Ge4I5Br3 (Cm)

Ge4I5Br3 was modelled from GeI2 (P-3m1) by replacing 37.5% of the I by Br in an ordered pattern.

How was it computed?
Structure relaxed by r2SCAN+rVV10 in our DFT code. Also run on that structure: the hybrid HSE06 (VASP). Relaxed separately: rVV10 (our DFT code).

Computing times, on virtual CPUs of a shared AMD EPYC server
Method | k-points | One run
r2SCAN+rVV10 (our DFT code) | 4×3×3 | 80 s on 2 CPUs
rVV10 (our DFT code) | 4×3×3 | 77 s on 1 CPU
SCAN0 (VASP) | 2×2×2 | not given
HSE06 (VASP) | 2×2×2 | not given
One run is the wall time to compute the 12-atom cell from scratch, at fixed geometry with those k-points, plus any analysis of its bands, orbitals and charges, which differs between methods.

Spin-orbit coupling is left out of the properties listed below, though the crystal holds I. The formation energy's elemental references include the Br2 molecule and the I2 molecule.

Where are the atoms?
The crystal is monoclinic, Cm (No. 8), with a = 14.336 Å, b = 8.301 Å, c = 6.757 Å, β = 91.4°. Its sites are Ge 4b (0.2488, 0.240, 0.001), 2a (0.0008, 0, 0.001), 2a (0.5062, 0, 0.985); I 2a (0.8358, 0, 0.255), 4b (0.0879, 0.247, 0.266), 4b (0.4156, 0.247, 0.733); Br 2a (0.3296, 0, 0.226), 2a (0.6589, 0, 0.769), 2a (0.1640, 0, 0.766).

What does the calculation predict?
Band gap (eV): r2SCAN+rVV10 gives 2.14, HSE06 gives 2.58, rVV10 gives 1.79
Formation energy (eV/atom): r2SCAN+rVV10 gives −0.640, rVV10 gives −0.776
Volume per atom (Å³): r2SCAN+rVV10 gives 33.49, rVV10 gives 34.21
Bulk modulus (GPa): rVV10 gives 19

In r2SCAN+rVV10 the gap is nearly direct in this ordered cell; the valence edge is mainly I p and Ge s; the conduction edge is mainly Ge p. SCAN0 typically makes a semiconductor's gap 0.7 eV too wide. The hybrid SCAN0 in the program VASP disagrees on the band gap, giving 3.33 eV.

What is known of its stability?
At 0 K, r2SCAN+rVV10 finds a vibration that is very soft or unstable, though rVV10 finds no imaginary vibration at the zone centre. Its r2SCAN+rVV10 energy of mixing from GeI2 and GeBr2 in the P-3m1 structure is +6 meV/atom.